Relaxed structures: Mg5ZnO6

In Mg5ZnO6, every Zn atom was replaced by Cu, Cd or Hg. Each began in the structure of Mg5ZnO6, and the atoms and the lattice relaxed within its symmetry.

Mg5CdO6 (C2/m), relaxed in PBE (VASP):
{"group": "C2/m", "cell": {"a": 13.431, "b": 3.073, "c": 6.189, "beta": 103.33}, "sites": [["Cd", "2a", 0, 0, 0], ["Mg", "2c", 0, 0, 0.5], ["Mg", "4i", 0.1676, 0.5, 0.829], ["Mg", "4i", 0.1688, 0.5, 0.3386], ["O", "4i", 0.0008, 0.5, 0.7245], ["O", "4i", 0.1679, 0, 0.5821], ["O", "4i", 0.1745, 0, 0.0894]]}

Mg5CdO6 (C2/m), held on the lattice of Mg5ZnO6, relaxed in PBE (VASP):
{"group": "C2/m", "cell": {"a": 13.13, "b": 3.017, "c": 6.028, "beta": 103.26}, "sites": [["Cd", "2a", 0, 0, 0], ["Mg", "2c", 0, 0, 0.5], ["Mg", "4i", 0.1669, 0.5, 0.8292], ["Mg", "4i", 0.1687, 0.5, 0.3382], ["O", "4i", 0.0004, 0.5, 0.7236], ["O", "4i", 0.1674, 0, 0.5821], ["O", "4i", 0.1749, 0, 0.0894]]}
